Ta5WPt2 (P-4m2)

This crystal was built from Nb3Pt (Pm-3n) by replacing Nb by W, then replacing 83.3% of the W by Ta in an ordered pattern.

How was it computed?
r2SCAN: meta-GGA DFT (VASP), gave the structure
HSE06: hybrid DFT (VASP), at the r2SCAN geometry
PET-OMAD-S: machine-learned potential, relaxed for itself
BEEF-vdW: plane-wave DFT (VASP), relaxed for itself

Computing times, on virtual CPUs of a shared Intel Xeon server
Method | k-points | One run
r2SCAN (VASP) | 8×8×8 | not given
r2SCAN (GPAW) | 8×8×8 | 2.9 min on 8 CPUs
BEEF-vdW (VASP) | 8×8×8 | not given
HSE06 (VASP) | 6×6×6 | not given
PET-OMAD-S | n/a | under 1 s on 1 CPU
One run is the wall time to compute the 8-atom cell from scratch, at fixed geometry with those k-points, plus any analysis of its bands, orbitals and charges, which differs between methods. HSE06 (VASP) takes its exact exchange from every second k-point along each axis.

HSE06 tends to make a metal's bands too wide and its moments too large, so a GGA is often nearer to measurement. BEEF-vdW is a GGA with nonlocal correlation for dispersion forces, fitted with surface chemistry in mind. The density of states is a broadened average over interpolated bands, and can be 20% or more from the value at the Fermi level itself.

Where are the atoms?
{"space_group": "P-4m2 (No. 115)", "abc_angstrom": [5.144, 5.144, 5.143], "angles": [90, 90, 90], "sites": [["Ta", "4j", 0.2508, 0, 0.2401], ["Ta", "1c", 0.5, 0.5, 0.5], ["W", "1b", 0.5, 0.5, 0], ["Pt", "2g", 0, 0.5, 0.2669]]}

What is known of its stability?
At 0 K, PET-OMAD-S finds no imaginary vibration in a supercell of 64 atoms. Its r2SCAN energy of mixing from W3Pt and Ta3Pt in the Pm-3n structure is −6 meV/atom.

What does the calculation predict?
Formation energy (eV/atom): r2SCAN gives −0.376, PET-OMAD-S gives −0.366, BEEF-vdW gives −0.300
Volume per atom (Å³): r2SCAN gives 17.01, PET-OMAD-S gives 16.63, BEEF-vdW gives 17.32
Bulk modulus (GPa): PET-OMAD-S gives 236
Density of states within 0.4 eV of E_F (states/eV per atom): r2SCAN gives 0.91, HSE06 gives 0.64, BEEF-vdW gives 1.01

It has no band gap in r2SCAN. It has none in HSE06 either.